Computed properties of Sn2Pb2CGe3 (Pmm2)

This crystal was built from Sn2Si2CGe3 (Pmm2; itself made from SiGe by substitution) by replacing Si by Pb.

The geometry is from PBEsol (420 eV cutoff) under symmetry constraints. Values from the hybrid HSE06, the machine-learned potential PET-OMat-S and the hybrid HISS follow a separate relaxation.

Computing times, on virtual CPUs of a shared AMD EPYC server
Method | k-points | One run
PBEsol | 10×10×4 | 2.1 min on 1 CPU
r2SCAN | 10×10×4 | 96 s on 1 CPU
HISS | 8×8×3 | 81 s on 6 CPUs
HSE06 | 8×8×3 | 73 s on 6 CPUs
PET-OMat-S | n/a | under 1 s on 1 CPU
One run is the wall time to compute the 8-atom cell from scratch, at fixed geometry with those k-points, plus any analysis of its bands, orbitals and charges, which differs between methods.

The formation energy's elemental references include diamond-cubic C. HSE06 tends to make a metal's bands too wide and its moments too large, so a GGA is often nearer to measurement. HISS tends to make a metal's bands too wide and its moments too large, so a GGA is often nearer to measurement. HISS is a doubly range-separated hybrid on PBE, with exact exchange only at middle range. The density of states is a broadened average over interpolated bands, and can be 20% or more from the value at the Fermi level itself.

data_Sn2Pb2CGe3
_symmetry_space_group_name_H-M 'Pmm2'
_symmetry_Int_Tables_number 25
_cell_length_a 4.14
_cell_length_b 4.231
_cell_length_c 12.076
_cell_angle_alpha 90
_cell_angle_beta 90
_cell_angle_gamma 90
loop_
_atom_site_label
_atom_site_fract_x
_atom_site_fract_y
_atom_site_fract_z
C1 0.5 0 0.8821
Pb1 0.5 0.5 0.7826
Pb2 0.5 0.5 0.2393
Ge1 0 0.5 0.6385
Ge2 0.5 0 0.377
Ge3 0 0.5 0.0993
Sn1 0 0 0.9703
Sn2 0 0 0.5109

At 0 K, PBEsol finds no imaginary vibration at the zone centre. In PBEsol it is unstable against its elements.

Property | PBEsol | HSE06 | PET-OMat-S | HISS
Formation energy (eV/atom) | 0.529 | 0.559 | 0.501 | n/a
Volume per atom (Å³) | 26.44 | 26.49 | 27.81 | 25.82
Bulk modulus (GPa) | 55 | n/a | 48 | n/a
Density of states at E_F (states/eV per atom) | 0.21 | 0.12 | n/a | 0.08
Shear modulus (GPa) | 25 | n/a | 23 | n/a
Debye temperature from elasticity (K) | 211 | n/a | 206 | n/a
Highest phonon at Γ (cm⁻¹) | 392 | n/a | 387 | 452

It has no band gap in PBEsol. It has none in HISS or HSE06 either.